Relaxed structures: C20H12N4S4

Hydrostatic pressure was applied to C20H12N4S4. The atoms and the lattice relaxed at each pressure.

C20H12N4S4 (C2/c), relaxed in r2SCAN+D3(BJ) (our DFT code) (doubtful: two programs disagree under rVV10):
{"group": "C2/c", "cell": {"a": 11.673, "b": 8.518, "c": 18.148, "beta": 104.76}, "sites": [["C", "8f", 0.0172, 0.3391, 0.07], ["C", "8f", 0.0345, 0.4872, 0.0374], ["C", "8f", 0.0629, 0.2231, 0.472], ["C", "8f", 0.1142, 0.399, 0.5775], ["C", "8f", 0.13, 0.2527, 0.5488], ["C", "8f", 0.1381, 0.2457, 0.8723], ["C", "8f", 0.1595, 0.4927, 0.7989], ["C", "8f", 0.1836, 0.4072, 0.8652], ["C", "8f", 0.2077, 0.1368, 0.594], ["C", "8f", 0.2408, 0.0097, 0.0737], ["H", "8f", 0.0727, 0.2111, 0.8204], ["H", "8f", 0.097, 0.2363, 0.9197], ["H", "8f", 0.1036, 0.4609, 0.744], ["H", "8f", 0.1644, 0.4299, 0.6345], ["H", "8f", 0.2104, 0.1606, 0.8822], ["H", "8f", 0.211, 0.055, 0.0165], ["N", "8f", 0.0659, 0.0926, 0.4313], ["N", "8f", 0.0708, 0.2941, 0.1411], ["S", "8f", 0.0234, 0.1199, 0.1512], ["S", "8f", 0.2286, 0.329, 0.3098]]}

C20H12N4S4 (C2/c), relaxed in rVV10 (VASP) (doubtful: two programs disagree under rVV10):
{"group": "C2/c", "cell": {"a": 11.535, "b": 8.543, "c": 18.014, "beta": 104.26}, "sites": [["C", "8f", 0.0168, 0.3385, 0.5709], ["C", "8f", 0.0346, 0.487, 0.5379], ["C", "8f", 0.0637, 0.2217, 0.9717], ["C", "8f", 0.1151, 0.3985, 0.0785], ["C", "8f", 0.131, 0.2513, 0.0494], ["C", "8f", 0.1377, 0.2405, 0.3702], ["C", "8f", 0.1583, 0.4893, 0.2966], ["C", "8f", 0.1825, 0.4036, 0.3635], ["C", "8f", 0.2087, 0.1345, 0.095], ["C", "8f", 0.2418, 0.0129, 0.5747], ["H", "8f", 0.074, 0.2041, 0.317], ["H", "8f", 0.0929, 0.2306, 0.4171], ["H", "8f", 0.1019, 0.4574, 0.2411], ["H", "8f", 0.1656, 0.4295, 0.1361], ["H", "8f", 0.2118, 0.1558, 0.3818], ["H", "8f", 0.2119, 0.0585, 0.5168], ["N", "8f", 0.068, 0.0905, 0.9308], ["N", "8f", 0.0701, 0.2938, 0.6431], ["S", "8f", 0.0216, 0.1178, 0.6535], ["S", "8f", 0.2278, 0.3308, 0.8075]]}

C20H12N4S4 (C2/c), at 1 GPa, relaxed in r2SCAN+D3(BJ) (our DFT code) (doubtful: two programs disagree under rVV10):
{"group": "C2/c", "cell": {"a": 11.104, "b": 8.486, "c": 17.792, "beta": 103.52}, "sites": [["C", "8f", 0.0175, 0.3379, 0.5706], ["C", "8f", 0.0355, 0.4869, 0.5378], ["C", "8f", 0.0636, 0.2205, 0.9722], ["C", "8f", 0.1168, 0.3982, 0.0786], ["C", "8f", 0.1304, 0.2407, 0.3682], ["C", "8f", 0.1317, 0.2501, 0.0498], ["C", "8f", 0.1573, 0.4886, 0.2947], ["C", "8f", 0.1782, 0.403, 0.3619], ["C", "8f", 0.2098, 0.1327, 0.0958], ["C", "8f", 0.2457, 0.0142, 0.5757], ["H", "8f", 0.0473, 0.2172, 0.3229], ["H", "8f", 0.1009, 0.4574, 0.2388], ["H", "8f", 0.1077, 0.222, 0.4237], ["H", "8f", 0.1689, 0.4294, 0.136], ["H", "8f", 0.1999, 0.1531, 0.3627], ["H", "8f", 0.2187, 0.059, 0.5174], ["N", "8f", 0.0683, 0.0896, 0.931], ["N", "8f", 0.0702, 0.2933, 0.6429], ["S", "8f", 0.0209, 0.1181, 0.6531], ["S", "8f", 0.2298, 0.333, 0.8065]]}

C20H12N4S4 (C2/c), at 1 GPa, relaxed in rVV10 (our DFT code) (doubtful: two programs disagree under rVV10):
{"group": "C2/c", "cell": {"a": 11.128, "b": 8.525, "c": 17.775, "beta": 103.17}, "sites": [["C", "8f", 0.0173, 0.3372, 0.571], ["C", "8f", 0.0354, 0.4866, 0.5379], ["C", "8f", 0.064, 0.2199, 0.9721], ["C", "8f", 0.1167, 0.3984, 0.0789], ["C", "8f", 0.1314, 0.2389, 0.368], ["C", "8f", 0.1318, 0.2499, 0.0501], ["C", "8f", 0.157, 0.4874, 0.2938], ["C", "8f", 0.1785, 0.4019, 0.3614], ["C", "8f", 0.2097, 0.1324, 0.0963], ["C", "8f", 0.2454, 0.0149, 0.5761], ["H", "8f", 0.048, 0.2145, 0.3228], ["H", "8f", 0.1002, 0.4563, 0.2379], ["H", "8f", 0.109, 0.2194, 0.4241], ["H", "8f", 0.1689, 0.4298, 0.1366], ["H", "8f", 0.2016, 0.1516, 0.362], ["H", "8f", 0.2182, 0.06, 0.5175], ["N", "8f", 0.0697, 0.0883, 0.931], ["N", "8f", 0.0698, 0.293, 0.6438], ["S", "8f", 0.0198, 0.1161, 0.6544], ["S", "8f", 0.2295, 0.3329, 0.8051]]}

C20H12N4S4 (C2/c), at 1 GPa, relaxed in LDA (SIESTA):
{"group": "C2/c", "cell": {"a": 10.548, "b": 8.534, "c": 17.236, "beta": 101.11}, "sites": [["C", "8f", 0.0183, 0.3368, 0.5729], ["C", "8f", 0.0365, 0.4868, 0.5388], ["C", "8f", 0.0644, 0.2182, 0.9705], ["C", "8f", 0.1204, 0.3976, 0.08], ["C", "8f", 0.1276, 0.2324, 0.3657], ["C", "8f", 0.1345, 0.2477, 0.0498], ["C", "8f", 0.1538, 0.4863, 0.2915], ["C", "8f", 0.1748, 0.3964, 0.3606], ["C", "8f", 0.2132, 0.1295, 0.0965], ["C", "8f", 0.2476, 0.0208, 0.5753], ["H", "8f", 0.0357, 0.2096, 0.3214], ["H", "8f", 0.0935, 0.4574, 0.2327], ["H", "8f", 0.1074, 0.2052, 0.4259], ["H", "8f", 0.1759, 0.4288, 0.1403], ["H", "8f", 0.2029, 0.1463, 0.3539], ["H", "8f", 0.2176, 0.0663, 0.5135], ["N", "8f", 0.0686, 0.0852, 0.9286], ["N", "8f", 0.0728, 0.2916, 0.6469], ["S", "8f", 0.0239, 0.1134, 0.6571], ["S", "8f", 0.2259, 0.3333, 0.8041]]}

C20H12N4S4 (C2/c), at 2 GPa, relaxed in r2SCAN+D3(BJ) (our DFT code):
{"group": "C2/c", "cell": {"a": 10.803, "b": 8.452, "c": 17.526, "beta": 102.59}, "sites": [["C", "8f", 0.0182, 0.3365, 0.571], ["C", "8f", 0.0363, 0.4864, 0.5379], ["C", "8f", 0.0638, 0.2188, 0.9722], ["C", "8f", 0.1189, 0.3983, 0.079], ["C", "8f", 0.1271, 0.2373, 0.3659], ["C", "8f", 0.1328, 0.2489, 0.0502], ["C", "8f", 0.1558, 0.4871, 0.2923], ["C", "8f", 0.1759, 0.4003, 0.3601], ["C", "8f", 0.2112, 0.1309, 0.0967], ["C", "8f", 0.2477, 0.0172, 0.5766], ["H", "8f", 0.0395, 0.2164, 0.3224], ["H", "8f", 0.0991, 0.4564, 0.2359], ["H", "8f", 0.1079, 0.2152, 0.4232], ["H", "8f", 0.1729, 0.4303, 0.1364], ["H", "8f", 0.1967, 0.15, 0.3561], ["H", "8f", 0.2212, 0.0631, 0.5179], ["N", "8f", 0.0693, 0.0872, 0.9307], ["N", "8f", 0.0707, 0.2918, 0.644], ["S", "8f", 0.0201, 0.1159, 0.6543], ["S", "8f", 0.2294, 0.3336, 0.8047]]}

C20H12N4S4 (C2/c), at 2 GPa, relaxed in rVV10 (our DFT code):
{"group": "C2/c", "cell": {"a": 10.823, "b": 8.493, "c": 17.576, "beta": 102.47}, "sites": [["C", "8f", 0.0181, 0.336, 0.5712], ["C", "8f", 0.0363, 0.4862, 0.538], ["C", "8f", 0.064, 0.218, 0.9722], ["C", "8f", 0.119, 0.3982, 0.0792], ["C", "8f", 0.1273, 0.2356, 0.3652], ["C", "8f", 0.1329, 0.2483, 0.0505], ["C", "8f", 0.1558, 0.4857, 0.2915], ["C", "8f", 0.1759, 0.3991, 0.3593], ["C", "8f", 0.211, 0.1302, 0.0971], ["C", "8f", 0.2479, 0.0181, 0.5772], ["H", "8f", 0.0376, 0.2154, 0.323], ["H", "8f", 0.0988, 0.4551, 0.2349], ["H", "8f", 0.1115, 0.2115, 0.4235], ["H", "8f", 0.1734, 0.4303, 0.1367], ["H", "8f", 0.196, 0.1485, 0.3534], ["H", "8f", 0.2215, 0.064, 0.5182], ["N", "8f", 0.0702, 0.292, 0.6447], ["N", "8f", 0.0707, 0.086, 0.9308], ["S", "8f", 0.0188, 0.1145, 0.6554], ["S", "8f", 0.2297, 0.3341, 0.8035]]}

C20H12N4S4 (C2/c), at 2 GPa, relaxed in LDA (SIESTA):
{"group": "C2/c", "cell": {"a": 10.335, "b": 8.501, "c": 17.082, "beta": 100.71}, "sites": [["C", "8f", 0.0195, 0.3358, 0.5731], ["C", "8f", 0.0375, 0.4866, 0.5388], ["C", "8f", 0.064, 0.2166, 0.9706], ["C", "8f", 0.1225, 0.3974, 0.0802], ["C", "8f", 0.1243, 0.2298, 0.3634], ["C", "8f", 0.1354, 0.2465, 0.05], ["C", "8f", 0.1526, 0.4848, 0.2896], ["C", "8f", 0.1727, 0.3942, 0.3589], ["C", "8f", 0.2145, 0.1278, 0.0971], ["C", "8f", 0.2495, 0.0234, 0.5761], ["H", "8f", 0.0279, 0.2097, 0.3213], ["H", "8f", 0.0922, 0.4563, 0.2302], ["H", "8f", 0.1089, 0.1991, 0.4249], ["H", "8f", 0.1802, 0.4292, 0.1403], ["H", "8f", 0.1985, 0.1442, 0.3473], ["H", "8f", 0.2196, 0.07, 0.5141], ["N", "8f", 0.0689, 0.0833, 0.9283], ["N", "8f", 0.074, 0.2906, 0.6477], ["S", "8f", 0.0239, 0.1119, 0.6581], ["S", "8f", 0.2255, 0.3341, 0.8029]]}

C20H12N4S4 (C2/c), at 3 GPa, relaxed in r2SCAN+D3(BJ) (our DFT code):
{"group": "C2/c", "cell": {"a": 10.588, "b": 8.422, "c": 17.334, "beta": 101.97}, "sites": [["C", "8f", 0.0187, 0.3356, 0.5713], ["C", "8f", 0.037, 0.4861, 0.538], ["C", "8f", 0.0637, 0.2173, 0.9721], ["C", "8f", 0.1207, 0.3983, 0.0792], ["C", "8f", 0.1248, 0.2343, 0.3646], ["C", "8f", 0.1337, 0.2478, 0.0504], ["C", "8f", 0.1551, 0.4854, 0.2908], ["C", "8f", 0.1744, 0.3979, 0.3589], ["C", "8f", 0.2122, 0.1292, 0.0972], ["C", "8f", 0.2493, 0.0196, 0.577], ["H", "8f", 0.0347, 0.2142, 0.3221], ["H", "8f", 0.0983, 0.4546, 0.2339], ["H", "8f", 0.1075, 0.2106, 0.423], ["H", "8f", 0.1763, 0.4306, 0.1366], ["H", "8f", 0.1948, 0.1471, 0.3528], ["H", "8f", 0.2232, 0.0659, 0.5179], ["N", "8f", 0.0698, 0.0852, 0.9302], ["N", "8f", 0.071, 0.291, 0.645], ["S", "8f", 0.0195, 0.1145, 0.6554], ["S", "8f", 0.2293, 0.3347, 0.8035]]}

C20H12N4S4 (C2/c), at 3 GPa, relaxed in rVV10 (our DFT code):
{"group": "C2/c", "cell": {"a": 10.644, "b": 8.467, "c": 17.353, "beta": 101.73}, "sites": [["C", "8f", 0.0189, 0.3351, 0.5715], ["C", "8f", 0.0371, 0.4859, 0.5381], ["C", "8f", 0.0639, 0.2169, 0.972], ["C", "8f", 0.1208, 0.3985, 0.0793], ["C", "8f", 0.1255, 0.2334, 0.3644], ["C", "8f", 0.1337, 0.2477, 0.0506], ["C", "8f", 0.155, 0.4846, 0.2903], ["C", "8f", 0.1745, 0.3974, 0.3587], ["C", "8f", 0.2121, 0.129, 0.0974], ["C", "8f", 0.2491, 0.02, 0.5773], ["H", "8f", 0.0345, 0.2135, 0.3224], ["H", "8f", 0.098, 0.454, 0.2332], ["H", "8f", 0.1096, 0.2085, 0.4236], ["H", "8f", 0.177, 0.4312, 0.1367], ["H", "8f", 0.1952, 0.1464, 0.3517], ["H", "8f", 0.2227, 0.0667, 0.5179], ["N", "8f", 0.0709, 0.0843, 0.9304], ["N", "8f", 0.071, 0.2908, 0.6456], ["S", "8f", 0.0189, 0.1127, 0.6565], ["S", "8f", 0.2293, 0.3346, 0.8025]]}

C20H12N4S4 (C2/c), at 3 GPa, relaxed in LDA (SIESTA):
{"group": "C2/c", "cell": {"a": 10.197, "b": 8.472, "c": 16.881, "beta": 99.99}, "sites": [["C", "8f", 0.0201, 0.3347, 0.5733], ["C", "8f", 0.0382, 0.4862, 0.5388], ["C", "8f", 0.064, 0.2156, 0.9705], ["C", "8f", 0.123, 0.2281, 0.3632], ["C", "8f", 0.1242, 0.3979, 0.0803], ["C", "8f", 0.1362, 0.2461, 0.0502], ["C", "8f", 0.1521, 0.4841, 0.2885], ["C", "8f", 0.1718, 0.3928, 0.3584], ["C", "8f", 0.2152, 0.1269, 0.0974], ["C", "8f", 0.2497, 0.475, 0.4239], ["H", "8f", 0.0266, 0.2071, 0.3203], ["H", "8f", 0.0916, 0.4554, 0.2287], ["H", "8f", 0.1053, 0.1983, 0.4253], ["H", "8f", 0.1835, 0.4304, 0.1402], ["H", "8f", 0.1991, 0.142, 0.3477], ["H", "8f", 0.2205, 0.0721, 0.5137], ["N", "8f", 0.0694, 0.0816, 0.9281], ["N", "8f", 0.0743, 0.2891, 0.6484], ["S", "8f", 0.0236, 0.1098, 0.6588], ["S", "8f", 0.2255, 0.3343, 0.8019]]}
